Relaxed structures: CoSO4

In CoSO4, one O atom in 24 (1-fold site) was replaced by H, N or Cl. All runs used one cell of 36 atoms, in which the atoms and the lattice relaxed.

H substituting for O (1-fold site) in CoSO4 (Cmcm), 1 in 24, spin-polarized, relaxed in PBE:
36
Lattice="-0.0518 -7.8206 0.0219 -2.855 3.9116 -6.9261 5.4271 0.0514 -6.7835" pbc="T T T"
O 2.583 -1.903 -13.136
S 2.724 -1.185 -11.841
O 1.613 -0.196 -11.714
O 2.683 -2.1 -10.654
Co 2.123 -3.98 -10.466
Co 0.39 0.126 -10.15
O -0.214 -1.781 -9.9
O 2.626 2.03 -9.797
O 0.89 -3.636 -8.758
S -0.298 -2.65 -8.707
O -1.242 0.533 -8.575
S 2.716 1.346 -8.483
O 1.503 0.43 -8.385
O 3.966 0.512 -8.449
O -0.138 -1.943 -7.408
O 2.702 -5.519 -7.319
Co 1.673 -3.855 -6.877
Co 0.012 -0.022 -6.803
Co 5.31 0.087 -6.786
O 2.655 -2.157 -6.383
O -0.098 1.912 -6.395
O 3.834 -0.345 -5.257
O -1.72 -4.445 -5.205
O 0.697 -4.006 -5.18
S 2.624 -1.273 -5.191
O 1.373 -0.433 -5.186
S -0.361 -5.081 -5.146
O -1.377 -0.506 -5.071
O -0.211 -5.846 -3.885
O 2.701 -1.987 -3.894
Co -0.063 0.006 -3.46
O 0.035 -1.973 -2.934
O 1.283 -7.342 -1.785
H -0.607 -3.728 -1.676
S 0.287 -2.702 -1.685
O 0.004 -1.942 -0.459

N substituting for O (1-fold site) in CoSO4 (Cmcm), 1 in 24, spin-polarized, relaxed in PBE:
36
Lattice="-0.0077 -8.0021 0.0005 -2.624 3.999 -6.6101 5.2602 0.0055 -6.6116" pbc="T T T"
Co 2.626 3.999 -13.206
O 2.629 -2.051 -12.815
S 2.634 -1.24 -11.577
O 1.403 -0.344 -11.602
O 2.607 -2.036 -10.336
Co 2.819 -3.991 -9.821
O -0.009 -1.949 -9.5
O 2.603 2.041 -9.508
O 1.182 -3.675 -8.266
O -1.272 -3.621 -8.257
N 3.939 -3.642 -8.268
S -0.013 -2.766 -8.262
O 1.37 0.359 -8.266
O 3.833 0.35 -8.259
S 2.608 1.233 -8.264
O 2.59 -5.954 -7.023
O -0.007 -1.951 -7.023
Co 2.821 -3.984 -6.713
Co -0.012 -0.001 -6.613
O 2.616 -2.048 -6.209
O -0.013 1.959 -6.178
S 2.636 -1.233 -4.972
O -1.392 -0.366 -4.963
O 3.868 -0.363 -4.968
O 1.404 -0.345 -4.968
S 0.009 -5.24 -4.936
O -1.232 -4.351 -4.916
O 1.231 -4.364 -4.942
O -0.01 -6.058 -3.7
O 2.623 -2.046 -3.732
Co 2.586 -3.994 -3.314
Co 0.026 -0.002 -3.3
O 0.014 -1.94 -2.897
O 1.232 -3.636 -1.653
S -0.021 -2.761 -1.653
O 0.017 -1.943 -0.41

N substituting for O (1-fold site) in CoSO4 (Cmcm), 1 in 24, spin-polarized, relaxed in r2SCAN:
36
Lattice="-0.0019 -7.9054 0.0002 -2.5953 3.9523 -6.4526 5.1952 0.0013 -6.4536" pbc="T T T"
Co 2.592 3.952 -12.892
O 2.599 -1.99 -12.528
S 2.6 -1.192 -11.303
O 1.385 -0.305 -11.32
O 2.58 -1.985 -10.079
Co 2.722 -3.954 -9.609
O 0.003 -1.964 -9.286
O 2.577 1.967 -9.3
O 1.178 -3.676 -8.066
O -1.25 -3.617 -8.062
N 3.877 -3.642 -8.069
S -0.01 -2.766 -8.064
O 1.356 0.304 -8.069
O 3.793 0.299 -8.062
S 2.579 1.176 -8.067
O 2.565 -5.928 -6.842
O 0.006 -1.968 -6.838
Co 2.719 -3.939 -6.53
Co -0.004 -0.005 -6.454
O 2.604 -1.976 -6.054
O -0.017 1.965 -6.063
O 1.238 -4.27 -4.869
S 0.018 -5.138 -4.842
O -1.2 -4.251 -4.818
S 2.61 -1.181 -4.827
O -1.373 -0.32 -4.843
O 1.403 -0.288 -4.836
O 3.841 -0.322 -4.805
O 0.016 -5.933 -3.614
O 2.585 -1.99 -3.608
Co 2.575 -3.953 -3.239
Co 0.007 0.009 -3.224
O 0.005 -1.945 -2.838
O 1.195 -3.646 -1.617
S -0.022 -2.758 -1.614
O 0.013 -1.951 -0.387

Cl substituting for O (1-fold site) in CoSO4 (Cmcm), 1 in 24, spin-polarized, relaxed in PBE:
36
Lattice="-0.1956 -8.0515 -0.019 -2.7875 3.949 -6.8784 5.3753 0.1118 -6.7304" pbc="T T T"
O 2.489 -1.954 -13.11
S 2.608 -1.233 -11.809
O 1.444 -0.285 -11.712
O 2.578 -2.155 -10.641
Co 2.258 -4.128 -10.305
Co 0.288 0.065 -10.116
O -0.27 -1.845 -9.82
O 2.456 1.946 -9.71
O 0.798 -3.717 -8.667
S -0.358 -2.72 -8.623
O -1.151 0.576 -8.552
Cl 3.698 -3.872 -8.474
O 1.5 0.171 -8.395
O 3.951 0.517 -8.415
S 2.609 1.22 -8.426
O -0.223 -1.981 -7.335
O 2.288 -6.013 -7.216
Co 1.96 -4.005 -6.906
Co 0.046 -0.091 -6.768
Co 5.077 -7.808 -6.726
O 2.603 -2.102 -6.345
O -0.14 1.834 -6.347
O 0.734 -4.314 -5.315
S -0.386 -5.305 -5.196
O -1.706 -4.564 -5.188
S 2.62 -1.254 -5.131
O -1.479 -0.553 -5.071
O 1.361 -0.392 -5.128
O 3.831 -0.336 -5.148
O -0.263 -6.038 -3.905
O 2.664 -2.022 -3.869
Co -0.093 0.087 -3.441
O 0.191 -1.79 -2.956
O 1.138 -7.425 -1.758
S 0.351 -2.563 -1.693
O 0.179 -1.753 -0.458

Cl substituting for O (1-fold site) in CoSO4 (Cmcm), 1 in 24, spin-polarized, relaxed in r2SCAN:
36
Lattice="-0.1926 -7.9328 -0.0166 -2.7017 3.8912 -6.6681 5.3519 0.1104 -6.582" pbc="T T T"
O 2.549 -1.894 -12.821
S 2.611 -1.167 -11.542
O 1.42 -0.265 -11.49
O 2.577 -2.065 -10.379
Co 2.244 -4.064 -10.046
Co 0.271 0.043 -9.884
O -0.225 -1.88 -9.568
O 2.499 1.878 -9.484
O 0.851 -3.706 -8.407
S -0.294 -2.727 -8.371
Cl 3.71 -3.865 -8.262
O -1.002 0.578 -8.296
O 1.552 0.107 -8.198
O 3.972 0.446 -8.226
S 2.64 1.142 -8.224
O -0.18 -1.975 -7.114
O 2.339 -5.994 -7.015
Co 2.054 -3.993 -6.657
Co 5.12 -7.697 -6.598
Co 0.079 -0.058 -6.592
O 2.586 -2.032 -6.198
O -0.041 1.893 -6.164
O 0.834 -4.209 -5.056
S -0.31 -5.167 -5.006
O -1.601 -4.404 -5.03
S 2.616 -1.188 -5.005
O 1.372 -0.332 -4.987
O 3.817 -0.28 -5.042
O -1.487 -0.456 -4.935
O 2.673 -1.941 -3.755
O -0.251 -5.922 -3.746
Co -0.075 0.079 -3.339
O 0.199 -1.815 -2.892
O 1.133 -7.386 -1.707
S 0.376 -2.576 -1.644
O 0.189 -1.782 -0.421
